Crystal record: NaLaZr2O6 (Cm)

The starting structure is that of BaTiO3 (R3m), with Ti replaced by Zr and Ba replaced by equal parts of Na and La in one ordered arrangement.

Structure relaxed by PBE in our DFT code. Also run on that structure: G0W0@PBEsol (VASP). Relaxed separately: the machine-learned potential MACE-MPA-0.

Computing times, on virtual CPUs of a shared Intel Xeon (Granite Rapids) server
Method | k-points | One run
PBE (our DFT code) | 6×6×3 | 54 s on 1 CPU
r2SCAN (VASP) | 6×6×3 | not given
PBE0 (our DFT code) | 3×3×2 | 76 s on 1 CPU
G0W0@PBEsol (VASP) | 3×3×1 | not given
MACE-MPA-0 | n/a | under 1 s on 1 CPU
One run is the wall time to compute the 10-atom cell from scratch, at fixed geometry with those k-points, plus any analysis of its bands, orbitals and charges, which differs between methods.

A machine-learned potential finds that this structure, once disturbed, distorts and gains at least 55 meV per atom. The relaxed crystal lies within 0.1 Å of the higher symmetry Amm2. In a test of crystals so near a higher symmetry, about one in twenty had stopped over 1 meV per atom short of its minimum. The G0W0@PBEsol k-mesh misses a band edge, which was reached by a step of 0.27 eV along the PBE bands.

Band gap (eV): PBE gives 3.47, G0W0@PBEsol gives 5.28
Formation energy (eV/atom): PBE gives −3.144, MACE-MPA-0 gives −3.266
Volume per atom (Å³): PBE gives 14.34, MACE-MPA-0 gives 14.60
Harmonic-mean hole mass (m_e): PBE gives 1.51

In PBE the gap is indirect; the valence edge is mainly O p; the conduction edge is mainly Zr d.

At 0 K, PBE finds it unstable, with imaginary vibration at the zone centre (down to 60i cm⁻¹).

The crystal is monoclinic (Cm). Its primitive cell in JSON:
{"lattice_angstrom": [[2.9565, -2.9049, 0.0049], [2.9565, 2.9049, 0.0049], [-0.0197, 0.0, 8.3479]], "species": ["O", "O", "O", "O", "O", "O", "Na", "Zr", "Zr", "La"], "fractional": [[0.0138, 0.5351, 0.2749], [0.5351, 0.0138, 0.2749], [0.5355, 0.5355, 0.4969], [0.0137, 0.5342, 0.7187], [0.5342, 0.0137, 0.7187], [0.5272, 0.5272, 0.997], [0.9403, 0.9403, 0.9985], [0.501, 0.501, 0.2423], [0.5011, 0.5011, 0.7519], [0.9559, 0.9559, 0.4973]]}